Relaxed structures: GeBi4Te7

In GeBi4Te7, every Bi atom was replaced by Sc, Ga or Sb. Each began in the structure of GeBi4Te7, and the atoms and the lattice relaxed within its symmetry.

GeGa4Te7 (P-3m1), unstable to distortion according to a learned potential, relaxed in rev-vdW-DF2 (VASP):
{"group": "P-3m1", "cell": {"a": 4.108, "c": 22.043}, "sites": [["Ga", "2d", "1/3", "2/3", 0.5828], ["Ga", "2d", "1/3", "2/3", 0.835], ["Ge", "1a", 0, 0, 0], ["Te", "1b", 0, 0, 0.5], ["Te", "2c", 0, 0, 0.2284], ["Te", "2d", "1/3", "2/3", 0.0776], ["Te", "2d", "1/3", "2/3", 0.3525]]}
